Relaxed structures: SrZnO2

In SrZnO2, a fraction x of the Zn atoms was replaced by Cu. Every composition used one cell of 8 atoms with 2 of these sites, and the atoms and the lattice relaxed.

SrZnO2 (Cmcm), relaxed in BEEF-vdW (VASP):
{"group": "Cmcm", "cell": {"a": 3.4, "b": 11.593, "c": 5.917}, "sites": [["O", "4a", 0, 0, 0], ["O", "4c", 0, 0.2888, 0.25], ["Sr", "4c", 0, 0.3813, 0.75], ["Zn", "4c", 0, 0.1183, 0.75]]}

SrZnO2 (Cmcm), relaxed in HISS (our DFT code):
{"group": "Cmcm", "cell": {"a": 3.327, "b": 11.345, "c": 5.779}, "sites": [["O", "4a", 0, 0, 0], ["O", "4c", 0, 0.2914, 0.25], ["Sr", "4c", 0, 0.3798, 0.75], ["Zn", "4c", 0, 0.1168, 0.75]]}

SrZnO2 (Cmcm), relaxed in BLYP (SIESTA):
{"group": "Cmcm", "cell": {"a": 3.414, "b": 11.649, "c": 5.943}, "sites": [["O", "4a", 0, 0, 0], ["O", "4c", 0, 0.2882, 0.25], ["Sr", "4c", 0, 0.3821, 0.75], ["Zn", "4c", 0, 0.1189, 0.75]]}

Sr2ZnCuO4 (Amm2), spin-polarized, relaxed in PBEsol (our DFT code):
{"group": "Amm2", "cell": {"a": 5.68, "b": 3.319, "c": 11.358}, "sites": [["Cu", "2b", 0.5, 0, 0.1207], ["O", "2a", 0, 0, 0.2897], ["O", "2b", 0.5, 0, 0.7092], ["O", "4c", 0.2506, 0, 0.9992], ["Sr", "2a", 0, 0, 0.6197], ["Sr", "2b", 0.5, 0, 0.3813], ["Zn", "2a", 0, 0, 0.881]]}

Sr2ZnCuO4 (Amm2), spin-polarized, relaxed in BEEF-vdW (VASP):
{"group": "Amm2", "cell": {"a": 5.852, "b": 3.398, "c": 11.613}, "sites": [["Cu", "2b", 0.5, 0, 0.1212], ["O", "2a", 0, 0, 0.2888], ["O", "2b", 0.5, 0, 0.7104], ["O", "4c", 0.2498, 0, 0.9988], ["Sr", "2a", 0, 0, 0.6186], ["Sr", "2b", 0.5, 0, 0.3828], ["Zn", "2a", 0, 0, 0.8804]]}

Sr2ZnCuO4 (Amm2), spin-polarized, relaxed in HSE06 (our DFT code):
{"group": "Amm2", "cell": {"a": 5.714, "b": 3.364, "c": 11.432}, "sites": [["Cu", "2b", 0.5, 0, 0.1114], ["O", "2a", 0, 0, 0.2932], ["O", "2b", 0.5, 0, 0.713], ["O", "4c", 0.2507, 0, 0.0011], ["Sr", "2a", 0, 0, 0.6219], ["Sr", "2b", 0.5, 0, 0.3756], ["Zn", "2a", 0, 0, 0.8827]]}

Sr2ZnCuO4 (Amm2), spin-polarized, relaxed in HISS (our DFT code):
{"group": "Amm2", "cell": {"a": 5.692, "b": 3.345, "c": 11.384}, "sites": [["Cu", "2b", 0.5, 0, 0.1109], ["O", "2a", 0, 0, 0.294], ["O", "2b", 0.5, 0, 0.7119], ["O", "4c", 0.2509, 0, 0.0009], ["Sr", "2a", 0, 0, 0.6225], ["Sr", "2b", 0.5, 0, 0.3755], ["Zn", "2a", 0, 0, 0.8834]]}

Sr2ZnCuO4 (Amm2), spin-polarized, relaxed in BLYP (SIESTA) (doubtful):
{"group": "Amm2", "cell": {"a": 5.89, "b": 3.407, "c": 11.694}, "sites": [["Cu", "2b", 0.5, 0, 0.1213], ["O", "2a", 0, 0, 0.2885], ["O", "2b", 0.5, 0, 0.7109], ["O", "4c", 0.2495, 0, 0.9987], ["Sr", "2a", 0, 0, 0.6182], ["Sr", "2b", 0.5, 0, 0.3835], ["Zn", "2a", 0, 0, 0.8803]]}

SrCuO2 (Cmcm), spin-polarized, relaxed in BEEF-vdW (VASP):
{"group": "Cmcm", "cell": {"a": 3.446, "b": 11.526, "c": 5.729}, "sites": [["Cu", "4c", 0, 0.1216, 0.75], ["O", "4a", 0, 0, 0], ["O", "4c", 0, 0.2942, 0.25], ["Sr", "4c", 0, 0.3816, 0.75]]}
